Relaxed structures: LiBa4CuC2O10

In LiBa4CuC2O10, every Cu atom was replaced by Ag or Au. Each began in the structure of LiBa4CuC2O10, and the atoms and the lattice relaxed within its symmetry.

LiBa4CuC2O10 (I-42m), relaxed in r2SCAN:
{"group": "I-42m", "cell": {"a": 5.761, "c": 15.255}, "sites": [["Ba", "8h", 0, 0.5, 0.1178], ["C", "4e", 0, 0, 0.2263], ["Cu", "2b", 0, 0, 0.5], ["Li", "2a", 0, 0, 0], ["O", "4e", 0, 0, 0.1409], ["O", "8i", 0.1382, 0.1382, 0.2666], ["O", "8i", 0.2269, 0.2269, 0.5015]]}

LiBa4CuC2O10 (I-42m), relaxed in r2SCAN0:
{"group": "I-42m", "cell": {"a": 5.74, "c": 15.167}, "sites": [["Ba", "8h", 0, 0.5, 0.1176], ["C", "4e", 0, 0, 0.2266], ["Cu", "2b", 0, 0, 0.5], ["Li", "2a", 0, 0, 0], ["O", "4e", 0, 0, 0.1416], ["O", "8i", 0.1374, 0.1374, 0.267], ["O", "8i", 0.2252, 0.2252, 0.5015]]}

LiBa4AgC2O10 (I-42m), relaxed in PBEsol:
{"group": "I-42m", "cell": {"a": 5.797, "c": 15.152}, "sites": [["Ag", "2b", 0, 0, 0.5], ["Ba", "8h", 0, 0.5, 0.118], ["C", "4e", 0, 0, 0.2312], ["Li", "2a", 0, 0, 0], ["O", "4e", 0, 0, 0.1455], ["O", "8i", 0.1378, 0.1378, 0.2725], ["O", "8i", 0.242, 0.242, 0.5019]]}

LiBa4AgC2O10 (I-42m), relaxed in r2SCAN0:
{"group": "I-42m", "cell": {"a": 5.819, "c": 15.204}, "sites": [["Ag", "2b", 0, 0, 0.5], ["Ba", "8h", 0, 0.5, 0.1179], ["C", "4e", 0, 0, 0.2307], ["Li", "2a", 0, 0, 0], ["O", "4e", 0, 0, 0.1464], ["O", "8i", 0.1356, 0.1356, 0.2716], ["O", "8i", 0.2396, 0.2396, 0.5016]]}

LiBa4AgC2O10 (I-42m), relaxed in HSE06:
{"group": "I-42m", "cell": {"a": 5.848, "c": 15.322}, "sites": [["Ag", "2b", 0, 0, 0.5], ["Ba", "8h", 0, 0.5, 0.1172], ["C", "4e", 0, 0, 0.2324], ["Li", "2a", 0, 0, 0], ["O", "4e", 0, 0, 0.1483], ["O", "8i", 0.1353, 0.1353, 0.2731], ["O", "8i", 0.2397, 0.2397, 0.5019]]}

LiBa4AuC2O10 (I-42m), relaxed in PBEsol:
{"group": "I-42m", "cell": {"a": 5.79, "c": 15.223}, "sites": [["Au", "2b", 0, 0, 0.5], ["Ba", "8h", 0, 0.5, 0.1183], ["C", "4e", 0, 0, 0.2309], ["Li", "2a", 0, 0, 0], ["O", "4e", 0, 0, 0.1456], ["O", "8i", 0.138, 0.138, 0.2719], ["O", "8i", 0.2433, 0.2433, 0.5014]]}

LiBa4AuC2O10 (I-42m), relaxed in r2SCAN0:
{"group": "I-42m", "cell": {"a": 5.812, "c": 15.28}, "sites": [["Au", "2b", 0, 0, 0.5], ["Ba", "8h", 0, 0.5, 0.1182], ["C", "4e", 0, 0, 0.2304], ["Li", "2a", 0, 0, 0], ["O", "4e", 0, 0, 0.1464], ["O", "8i", 0.1358, 0.1358, 0.2709], ["O", "8i", 0.241, 0.241, 0.5012]]}

LiBa4AuC2O10 (I-42m), relaxed in HSE06:
{"group": "I-42m", "cell": {"a": 5.84, "c": 15.399}, "sites": [["Au", "2b", 0, 0, 0.5], ["Ba", "8h", 0, 0.5, 0.1175], ["C", "4e", 0, 0, 0.232], ["Li", "2a", 0, 0, 0], ["O", "4e", 0, 0, 0.1482], ["O", "8i", 0.1356, 0.1356, 0.2723], ["O", "8i", 0.2409, 0.2409, 0.5014]]}
